Relaxed structures: TiSiO4

Biaxial strain was applied to TiSiO4 in the (100) plane. Positive strain is tensile. Indices refer to the conventional cell of the ordered crystal (P2). The atoms and the rest of the lattice relaxed, so that the only stress is the imposed one.

TiSiO4 (P2), -3% biaxial strain in the (100) plane, relaxed in PBEsol (VASP):
{"group": "P2", "cell": {"a": 5.809, "b": 5.172, "c": 8.963, "beta": 90.05}, "sites": [["O", "2e", 0.0137, 0.9135, 0.1881], ["O", "2e", 0.0911, 0.4395, 0.7249], ["O", "2e", 0.285, 0.3557, 0.0531], ["O", "2e", 0.2882, 0.8399, 0.5913], ["O", "2e", 0.3507, 0.2304, 0.3627], ["O", "2e", 0.4096, 0.723, 0.8656], ["Si", "1c", 0.5, 0.5372, 0], ["Si", "2e", 0.1932, 0.7295, 0.7493], ["Ti", "1d", 0.5, 0.039, 0.5], ["Ti", "2e", 0.1393, 0.2304, 0.2162]]}

TiSiO4 (P2), -1.5% biaxial strain in the (100) plane, relaxed in PBEsol (VASP):
{"group": "P2", "cell": {"a": 5.816, "b": 5.252, "c": 9.101, "beta": 90.06}, "sites": [["O", "2e", 0.0085, 0.9245, 0.1897], ["O", "2e", 0.0825, 0.4507, 0.7273], ["O", "2e", 0.2909, 0.3535, 0.0594], ["O", "2e", 0.296, 0.8358, 0.5973], ["O", "2e", 0.3445, 0.2204, 0.3677], ["O", "2e", 0.4027, 0.7174, 0.8703], ["Si", "1c", 0.5, 0.5334, 0], ["Si", "2e", 0.1924, 0.7326, 0.752], ["Ti", "1d", 0.5, 0.0311, 0.5], ["Ti", "2e", 0.1407, 0.2329, 0.219]]}

TiSiO4 (P2), +1.5% biaxial strain in the (100) plane, relaxed in PBEsol (VASP):
{"group": "P2", "cell": {"a": 5.828, "b": 5.412, "c": 9.378, "beta": 90.03}, "sites": [["O", "2e", 0.0058, 0.9518, 0.8049], ["O", "2e", 0.059, 0.4785, 0.729], ["O", "2e", 0.31, 0.3453, 0.0772], ["O", "2e", 0.3189, 0.8245, 0.6118], ["O", "2e", 0.3274, 0.2005, 0.3819], ["O", "2e", 0.3791, 0.7022, 0.8836], ["Si", "1c", 0.5, 0.522, 0], ["Si", "2e", 0.1901, 0.7398, 0.758], ["Ti", "1d", 0.5, 0.0129, 0.5], ["Ti", "2e", 0.1441, 0.2398, 0.2285]]}

TiSiO4 (P2), +3% biaxial strain in the (100) plane, relaxed in PBEsol (VASP):
{"group": "P2", "cell": {"a": 5.794, "b": 5.492, "c": 9.517, "beta": 90.17}, "sites": [["O", "2e", 0.0155, 0.0304, 0.1991], ["O", "2e", 0.043, 0.5029, 0.272], ["O", "2e", 0.3132, 0.8109, 0.6062], ["O", "2e", 0.3279, 0.6607, 0.9085], ["O", "2e", 0.3385, 0.1839, 0.3769], ["O", "2e", 0.3566, 0.308, 0.1046], ["Si", "1c", 0.5, 0.4859, 0], ["Si", "2e", 0.1885, 0.2556, 0.2376], ["Ti", "1d", 0.5, 0.9994, 0.5], ["Ti", "2e", 0.1464, 0.755, 0.7632]]}

TiSiO4 (P2), +3% biaxial strain in the (100) plane, other dimensions held, relaxed in PBEsol (VASP):
{"group": "P2", "cell": {"a": 5.823, "b": 5.492, "c": 9.517, "beta": 90.07}, "sites": [["O", "2e", 0.0188, 0.9724, 0.8008], ["O", "2e", 0.0399, 0.4996, 0.7284], ["O", "2e", 0.315, 0.1869, 0.3923], ["O", "2e", 0.3273, 0.3387, 0.0907], ["O", "2e", 0.337, 0.8152, 0.6224], ["O", "2e", 0.3576, 0.6905, 0.8944], ["Si", "1c", 0.5, 0.5129, 0], ["Si", "2e", 0.1885, 0.7451, 0.7621], ["Ti", "1d", 0.5, 0.9988, 0.5], ["Ti", "2e", 0.1465, 0.2458, 0.2361]]}
